Relaxed structures: Au2Bi

In Au2Bi, one Bi atom in 8 was replaced by Ge or Sb. All runs used one cell of 24 atoms, in which the atoms and the lattice relaxed.

Ge substituting for Bi in Au2Bi (Fd-3m), 1 in 8, relaxed in PBEsol (VASP):
{"group": "P-43m", "cell": {"a": 7.911}, "sites": [["Au", "4e", 0.3752, 0.3752, 0.3752], ["Au", "12i", 0.1247, 0.1247, 0.3739], ["Bi", "3c", 0, 0.5, 0.5], ["Bi", "4e", 0.2411, 0.2411, 0.7589], ["Ge", "1a", 0, 0, 0]]}

Sb substituting for Bi in Au2Bi (Fd-3m), 1 in 8, relaxed in PBEsol (VASP):
{"group": "P-43m", "cell": {"a": 7.93}, "sites": [["Au", "4e", 0.3751, 0.3751, 0.3751], ["Au", "12i", 0.1249, 0.1249, 0.3746], ["Bi", "3c", 0, 0.5, 0.5], ["Bi", "4e", 0.2476, 0.2476, 0.7524], ["Sb", "1a", 0, 0, 0]]}
